Relaxed structures: Pt3Cd3SnSb

Biaxial strain was applied to Pt3Cd3SnSb in the (100) plane. Positive strain is tensile. Indices refer to the conventional cell of the ordered crystal (Pm). The atoms and the rest of the lattice relaxed, so that the only stress is the imposed one.

Pt3Cd3SnSb (Pm), -2% biaxial strain in the (100) plane, relaxed in PBE (VASP):
{"group": "Pm", "cell": {"a": 6.626, "b": 3.713, "c": 6.84, "beta": 92.02}, "sites": [["Cd", "1a", 0.1158, 0, 0.1991], ["Cd", "1a", 0.4088, 0, 0.5373], ["Cd", "1b", 0.3511, 0.5, 0.9417], ["Pt", "1a", 0.6682, 0, 0.0364], ["Pt", "1b", 0.0902, 0.5, 0.514], ["Pt", "1b", 0.6748, 0.5, 0.6941], ["Sb", "1a", 0.963, 0, 0.773], ["Sn", "1b", 0.7282, 0.5, 0.3045]]}

Pt3Cd3SnSb (Pm), -1% biaxial strain in the (100) plane, relaxed in PBE (VASP):
{"group": "Pm", "cell": {"a": 6.694, "b": 3.751, "c": 6.761, "beta": 92.43}, "sites": [["Cd", "1a", 0.1144, 0, 0.1993], ["Cd", "1a", 0.4094, 0, 0.539], ["Cd", "1b", 0.3513, 0.5, 0.9421], ["Pt", "1a", 0.6669, 0, 0.0348], ["Pt", "1b", 0.0922, 0.5, 0.5161], ["Pt", "1b", 0.675, 0.5, 0.6945], ["Sb", "1a", 0.9608, 0, 0.7712], ["Sn", "1b", 0.73, 0.5, 0.3029]]}

Pt3Cd3SnSb (Pm), +1% biaxial strain in the (100) plane, relaxed in PBE (VASP):
{"group": "Pm", "cell": {"a": 6.603, "b": 3.827, "c": 6.829, "beta": 93.26}, "sites": [["Cd", "1a", 0.2002, 0, 0.1126], ["Cd", "1a", 0.5432, 0, 0.4112], ["Cd", "1b", 0.9424, 0.5, 0.3514], ["Pt", "1a", 0.0314, 0, 0.6631], ["Pt", "1b", 0.5199, 0.5, 0.0962], ["Pt", "1b", 0.6961, 0.5, 0.6757], ["Sb", "1a", 0.7673, 0, 0.9567], ["Sn", "1b", 0.2994, 0.5, 0.7331]]}

Pt3Cd3SnSb (Pm), +2% biaxial strain in the (100) plane, relaxed in PBE (VASP):
{"group": "Pm", "cell": {"a": 6.53, "b": 3.864, "c": 6.897, "beta": 93.62}, "sites": [["Cd", "1a", 0.2011, 0, 0.1122], ["Cd", "1a", 0.5453, 0, 0.4123], ["Cd", "1b", 0.942, 0.5, 0.3512], ["Pt", "1a", 0.0298, 0, 0.6606], ["Pt", "1b", 0.5217, 0.5, 0.0978], ["Pt", "1b", 0.6969, 0.5, 0.6763], ["Sb", "1a", 0.7658, 0, 0.9549], ["Sn", "1b", 0.2974, 0.5, 0.7348]]}

Pt3Cd3SnSb (Pm), +2% biaxial strain in the (100) plane, other dimensions held, relaxed in PBE (VASP):
{"group": "Pm", "cell": {"a": 6.682, "b": 3.864, "c": 6.897, "beta": 92.9}, "sites": [["Cd", "1a", 0.2009, 0, 0.1127], ["Cd", "1a", 0.5498, 0, 0.4068], ["Cd", "1b", 0.9463, 0.5, 0.3584], ["Pt", "1a", 0.0313, 0, 0.6694], ["Pt", "1b", 0.519, 0.5, 0.092], ["Pt", "1b", 0.6916, 0.5, 0.6746], ["Sb", "1a", 0.7635, 0, 0.9532], ["Sn", "1b", 0.2977, 0.5, 0.733]]}
